Relaxed structures: Bi3Sb2Te5

Hydrostatic pressure was applied to Bi3Sb2Te5. The atoms and the lattice relaxed at each pressure.

Bi3Sb2Te5 (R-3m), at 1.5 GPa, relaxed in PBEsol (VASP):
{"group": "R-3m", "cell": {"a": 4.721, "c": 46.88}, "sites": [["Bi", "3a", 0, 0, 0], ["Bi", "6c", 0, 0, 0.4023], ["Sb", "6c", 0, 0, 0.1981], ["Te", "3b", 0, 0, 0.5], ["Te", "6c", 0, 0, 0.1025], ["Te", "6c", 0, 0, 0.2991]]}

Bi3Sb2Te5 (R-3m), at 3 GPa, relaxed in PBEsol (VASP):
{"group": "R-3m", "cell": {"a": 4.713, "c": 45.798}, "sites": [["Bi", "3a", 0, 0, 0], ["Bi", "6c", 0, 0, 0.4023], ["Sb", "6c", 0, 0, 0.1982], ["Te", "3b", 0, 0, 0.5], ["Te", "6c", 0, 0, 0.1026], ["Te", "6c", 0, 0, 0.2991]]}

Bi3Sb2Te5 (R-3m), at 3 GPa, relaxed in PBE (CP2K) (doubtful: it relaxed to a cell whose proportions differ from the given one's by over 8%):
{"group": "R-3m", "cell": {"a": 4.699, "c": 49.591}, "sites": [["Bi", "3a", 0, 0, 0], ["Bi", "6c", 0, 0, 0.4022], ["Sb", "6c", 0, 0, 0.1983], ["Te", "3b", 0, 0, 0.5], ["Te", "6c", 0, 0, 0.102], ["Te", "6c", 0, 0, 0.2994]]}

Bi3Sb2Te5 (R-3m), at 4.5 GPa, relaxed in PBEsol (VASP):
{"group": "R-3m", "cell": {"a": 4.718, "c": 44.471}, "sites": [["Bi", "3a", 0, 0, 0], ["Bi", "6c", 0, 0, 0.4023], ["Sb", "6c", 0, 0, 0.1982], ["Te", "3b", 0, 0, 0.5], ["Te", "6c", 0, 0, 0.1026], ["Te", "6c", 0, 0, 0.2991]]}

Bi3Sb2Te5 (R-3m), at 4.5 GPa, relaxed in PBE (CP2K) (doubtful: it relaxed to a cell whose proportions differ from the given one's by over 8%):
{"group": "R-3m", "cell": {"a": 4.703, "c": 48.152}, "sites": [["Bi", "3a", 0, 0, 0], ["Bi", "6c", 0, 0, 0.402], ["Sb", "6c", 0, 0, 0.1984], ["Te", "3b", 0, 0, 0.5], ["Te", "6c", 0, 0, 0.1021], ["Te", "6c", 0, 0, 0.2993]]}

Bi3Sb2Te5 (R-3m), at 6 GPa, relaxed in PBEsol (VASP):
{"group": "R-3m", "cell": {"a": 4.742, "c": 42.726}, "sites": [["Bi", "3a", 0, 0, 0], ["Bi", "6c", 0, 0, 0.4022], ["Sb", "6c", 0, 0, 0.1982], ["Te", "3b", 0, 0, 0.5], ["Te", "6c", 0, 0, 0.1026], ["Te", "6c", 0, 0, 0.2991]]}

Bi3Sb2Te5 (R-3m), at 6 GPa, relaxed in PBE (CP2K) (doubtful: it relaxed to a cell whose proportions differ from the given one's by over 8%):
{"group": "R-3m", "cell": {"a": 4.693, "c": 47.202}, "sites": [["Bi", "3a", 0, 0, 0], ["Bi", "6c", 0, 0, 0.4019], ["Sb", "6c", 0, 0, 0.1985], ["Te", "3b", 0, 0, 0.5], ["Te", "6c", 0, 0, 0.1021], ["Te", "6c", 0, 0, 0.2993]]}
